Relaxed structures: TiCu2Al

In TiCu2Al, every Cu atom was replaced by Ru, Ag, Ir or Pt. Each began in the structure of TiCu2Al, and the atoms and the lattice relaxed within its symmetry.

TiCu2Al (Fm-3m), relaxed in mBEEF (VASP):
{"group": "Fm-3m", "cell": {"a": 5.967}, "sites": [["Al", "4b", 0, 0, 0.5], ["Cu", "8c", 0.25, 0.25, 0.25], ["Ti", "4a", 0, 0, 0]]}

TiRu2Al (Fm-3m), relaxed in AM05 (Quantum ESPRESSO):
{"group": "Fm-3m", "cell": {"a": 6.02}, "sites": [["Al", "4b", 0, 0, 0.5], ["Ru", "8c", 0.25, 0.25, 0.25], ["Ti", "4a", 0, 0, 0]]}

TiRu2Al (Fm-3m), relaxed in mBEEF (VASP):
{"group": "Fm-3m", "cell": {"a": 6.03}, "sites": [["Al", "4b", 0, 0, 0.5], ["Ru", "8c", 0.25, 0.25, 0.25], ["Ti", "4a", 0, 0, 0]]}

TiAg2Al (Fm-3m), relaxed in AM05 (Quantum ESPRESSO):
{"group": "Fm-3m", "cell": {"a": 6.361}, "sites": [["Ag", "8c", 0.25, 0.25, 0.25], ["Al", "4b", 0, 0, 0.5], ["Ti", "4a", 0, 0, 0]]}

TiAg2Al (Fm-3m), relaxed in mBEEF (VASP):
{"group": "Fm-3m", "cell": {"a": 6.385}, "sites": [["Ag", "8c", 0.25, 0.25, 0.25], ["Al", "4b", 0, 0, 0.5], ["Ti", "4a", 0, 0, 0]]}

TiIr2Al (Fm-3m), unstable to distortion according to a learned potential, relaxed in AM05 (Quantum ESPRESSO):
{"group": "Fm-3m", "cell": {"a": 6.08}, "sites": [["Al", "4b", 0, 0, 0.5], ["Ir", "8c", 0.25, 0.25, 0.25], ["Ti", "4a", 0, 0, 0]]}

TiIr2Al (Fm-3m), unstable to distortion according to a learned potential, relaxed in mBEEF (VASP):
{"group": "Fm-3m", "cell": {"a": 6.07}, "sites": [["Al", "4b", 0, 0, 0.5], ["Ir", "8c", 0.25, 0.25, 0.25], ["Ti", "4a", 0, 0, 0]]}

TiPt2Al (Fm-3m), unstable to distortion according to a learned potential, relaxed in AM05 (Quantum ESPRESSO):
{"group": "Fm-3m", "cell": {"a": 6.206}, "sites": [["Al", "4b", 0, 0, 0.5], ["Pt", "8c", 0.25, 0.25, 0.25], ["Ti", "4a", 0, 0, 0]]}

TiPt2Al (Fm-3m), unstable to distortion according to a learned potential, relaxed in mBEEF (VASP):
{"group": "Fm-3m", "cell": {"a": 6.192}, "sites": [["Al", "4b", 0, 0, 0.5], ["Pt", "8c", 0.25, 0.25, 0.25], ["Ti", "4a", 0, 0, 0]]}

TiPt2Al (Fm-3m), unstable to distortion according to a learned potential, relaxed in optB88-vdW (CP2K):
{"group": "Fm-3m", "cell": {"a": 6.291}, "sites": [["Al", "4b", 0, 0, 0.5], ["Pt", "8c", 0.25, 0.25, 0.25], ["Ti", "4a", 0, 0, 0]]}

TiPt2Al (Fm-3m), held on the lattice of TiCu2Al, relaxed in PBEsol (our DFT code):
{"group": "Fm-3m", "cell": {"a": 5.957}, "sites": [["Al", "4b", 0, 0, 0.5], ["Pt", "8c", 0.25, 0.25, 0.25], ["Ti", "4a", 0, 0, 0]]}

TiPt2Al (Fm-3m), held on the lattice of TiCu2Al, relaxed in AM05 (Quantum ESPRESSO):
{"group": "Fm-3m", "cell": {"a": 5.945}, "sites": [["Al", "4b", 0, 0, 0.5], ["Pt", "8c", 0.25, 0.25, 0.25], ["Ti", "4a", 0, 0, 0]]}

TiPt2Al (Fm-3m), held on the lattice of TiCu2Al, relaxed in mBEEF (VASP):
{"group": "Fm-3m", "cell": {"a": 5.967}, "sites": [["Al", "4b", 0, 0, 0.5], ["Pt", "8c", 0.25, 0.25, 0.25], ["Ti", "4a", 0, 0, 0]]}

TiPt2Al (Fm-3m), held on the lattice of TiCu2Al, relaxed in r2SCAN (VASP):
{"group": "Fm-3m", "cell": {"a": 5.983}, "sites": [["Al", "4b", 0, 0, 0.5], ["Pt", "8c", 0.25, 0.25, 0.25], ["Ti", "4a", 0, 0, 0]]}

TiPt2Al (Fm-3m), held on the lattice of TiCu2Al, relaxed in HSE06 (our DFT code):
{"group": "Fm-3m", "cell": {"a": 6.005}, "sites": [["Al", "4b", 0, 0, 0.5], ["Pt", "8c", 0.25, 0.25, 0.25], ["Ti", "4a", 0, 0, 0]]}
